Relaxed structures: CdZnTe2

Films of CdZnTe2 with (11-20) faces were cut to different thicknesses. Each has the bulk's composition, and bare surfaces. The in-plane lattice was held at the bulk's, and all atoms relaxed.

The (11-20) surface of CdZnTe2 (P3m1), 4.5 Å film, relaxed in PBE (GPAW):
8
Lattice="7.4343 0 0 0 7.7879 0 0 0 15.2482" pbc="T T F"
Te 4.884 6.427 6.166
Te 0.963 3.949 6.415
Zn 7.255 6.161 7.223
Cd 3.595 4.231 7.317
Cd 3.595 0.337 7.932
Zn 7.255 2.267 8.025
Te 0.963 0.055 8.833
Te 4.884 2.533 9.082

The (11-20) surface of CdZnTe2 (P3m1), 6.7 Å film, relaxed in PBE (GPAW):
12
Lattice="7.4343 0 0 0 7.7879 0 0 0 17.4964" pbc="T T F"
Te 4.819 6.655 6.246
Te 0.855 3.78 6.427
Cd 3.537 4.299 6.925
Zn 7.221 6.075 7.056
Te 4.839 2.574 8.748
Zn 0.136 2.684 8.748
Cd 3.874 7.642 8.748
Te 0.945 7.784 8.748
Zn 7.221 6.075 10.441
Cd 3.537 4.299 10.572
Te 0.855 3.78 11.069
Te 4.819 6.655 11.251
